Monoclinic CsK3Cd2Hg2Sb4 from first principles

CsK3Cd2Hg2Sb4 was derived from CsK3Hg4Sb4 (P2/m; itself made from KHgSb by substitution) by making a 1 + 1 superlattice of Hg and Cd (001) planes ({0001} on the underlying hexagonal axes).

How was it computed?
VASP relaxed the cell in PBE, with PBE PAW potentials (K_sv, Cd, Sb, Cs_sv, Hg), a 450 eV cutoff, Gaussian smearing of 0.02 eV. That geometry also served for the hybrid HSE06 (VASP). A copy was also relaxed with the machine-learned potential PET-MAD-S 1.6+D3(BJ).

Computing times, on virtual CPUs of a shared server
Method | k-points | One run
PBE (VASP) | 6×3×3 | 4.6 min on 2 CPUs
SCAN (VASP) | 6×3×3 | 3.5 min on 12 CPUs
HSE06 (VASP) | 3×2×2 | 8.6 min on 8 CPUs
PET-MAD-S 1.6+D3(BJ) | n/a | under 1 s on 1 CPU
One run is the wall time to compute the 12-atom cell from scratch, at fixed geometry with those k-points, plus any analysis of its bands, orbitals and charges, which differs between methods.

Spin-orbit coupling is left out of the properties listed below, though the crystal holds Hg.

What does the calculation predict?
Method | Band gap (eV) | Formation energy (eV/atom) | Volume per atom (Å³) | Bulk modulus (GPa)
PBE | 0.00 | −0.383 | 37.88 | n/a
HSE06 | 0.17 | n/a | n/a | n/a
PET-MAD-S 1.6+D3(BJ) | n/a | −0.481 | 34.79 | 25

It has no band gap in PBE.

What is known of its stability?
At 0 K, PET-MAD-S 1.6+D3(BJ) finds no imaginary vibration in a supercell of 48 atoms.

Where are the atoms?
The crystal is monoclinic (Pm). Its primitive cell in POSCAR format:
CsK3Cd2Hg2Sb4
1.0
0 -4.8858 0
-8.5162 0 0.0033
0.0467 0 -10.9242
K Sb Cs Cd Hg
3 4 1 2 2
Direct
0 0.0014 0.0009
0 0.9994 0.5004
0.5 0.5006 0.501
0.5 0.1628 0.25
0.5 0.838 0.7506
0 0.6657 0.2675
0 0.3346 0.7383
0.5 0.5003 0.9999
0.5 0.8326 0.2648
0 0.3313 0.2653
0.5 0.1659 0.7295
0 0.6674 0.7318